Relaxed structures: BaSnBi2

Biaxial strain was applied to BaSnBi2 in the (100) plane. Positive strain is tensile. Indices refer to the conventional cell of the ordered crystal (Cmcm). The atoms and the rest of the lattice relaxed, so that the only stress is the imposed one.

BaSnBi2 (Cmcm), relaxed in PBEsol (VASP):
{"group": "Cmcm", "cell": {"a": 4.818, "b": 12.301, "c": 9.059}, "sites": [["Ba", "4c", 0, 0.0643, 0.25], ["Bi", "8f", 0, 0.3758, 0.0507], ["Sn", "4c", 0, 0.2194, 0.75]]}

BaSnBi2 (Cmcm), +1% biaxial strain in the (100) plane, relaxed in r2SCAN (VASP):
{"group": "Cmcm", "cell": {"a": 4.825, "b": 12.675, "c": 9.288}, "sites": [["Ba", "4c", 0, 0.0643, 0.25], ["Bi", "8f", 0, 0.3792, 0.0486], ["Sn", "4c", 0, 0.2173, 0.75]]}

BaSnBi2 (Cmcm), +1% biaxial strain in the (100) plane, relaxed in PBEsol (VASP):
{"group": "Cmcm", "cell": {"a": 4.757, "b": 12.426, "c": 9.149}, "sites": [["Ba", "4c", 0, 0.0638, 0.25], ["Bi", "8f", 0, 0.3762, 0.0498], ["Sn", "4c", 0, 0.2193, 0.75]]}

BaSnBi2 (Cmcm), +2% biaxial strain in the (100) plane, relaxed in r2SCAN (VASP):
{"group": "Cmcm", "cell": {"a": 4.757, "b": 12.801, "c": 9.38}, "sites": [["Ba", "4c", 0, 0.0649, 0.25], ["Bi", "8f", 0, 0.38, 0.0484], ["Sn", "4c", 0, 0.2162, 0.75]]}

BaSnBi2 (Cmcm), +2% biaxial strain in the (100) plane, relaxed in PBEsol (VASP):
{"group": "Cmcm", "cell": {"a": 4.694, "b": 12.549, "c": 9.239}, "sites": [["Ba", "4c", 0, 0.0633, 0.25], ["Bi", "8f", 0, 0.3769, 0.0491], ["Sn", "4c", 0, 0.2193, 0.75]]}

BaSnBi2 (Cmcm), +3% biaxial strain in the (100) plane, relaxed in r2SCAN (VASP):
{"group": "Cmcm", "cell": {"a": 4.687, "b": 12.926, "c": 9.472}, "sites": [["Ba", "4c", 0, 0.0665, 0.25], ["Bi", "8f", 0, 0.3813, 0.0489], ["Sn", "4c", 0, 0.2142, 0.75]]}

BaSnBi2 (Cmcm), +3% biaxial strain in the (100) plane, relaxed in PBEsol (VASP):
{"group": "Cmcm", "cell": {"a": 4.624, "b": 12.672, "c": 9.33}, "sites": [["Ba", "4c", 0, 0.0629, 0.25], ["Bi", "8f", 0, 0.3775, 0.0484], ["Sn", "4c", 0, 0.2194, 0.75]]}

BaSnBi2 (Cmcm), +3% biaxial strain in the (100) plane, other dimensions held, relaxed in r2SCAN (VASP):
{"group": "Cmcm", "cell": {"a": 4.894, "b": 12.926, "c": 9.472}, "sites": [["Ba", "4c", 0, 0.0666, 0.25], ["Bi", "8f", 0, 0.3818, 0.0494], ["Sn", "4c", 0, 0.2133, 0.75]]}

BaSnBi2 (Cmcm), +3% biaxial strain in the (100) plane, other dimensions held, relaxed in PBEsol (VASP):
{"group": "Cmcm", "cell": {"a": 4.818, "b": 12.672, "c": 9.33}, "sites": [["Ba", "4c", 0, 0.065, 0.25], ["Bi", "8f", 0, 0.378, 0.0498], ["Sn", "4c", 0, 0.2168, 0.75]]}
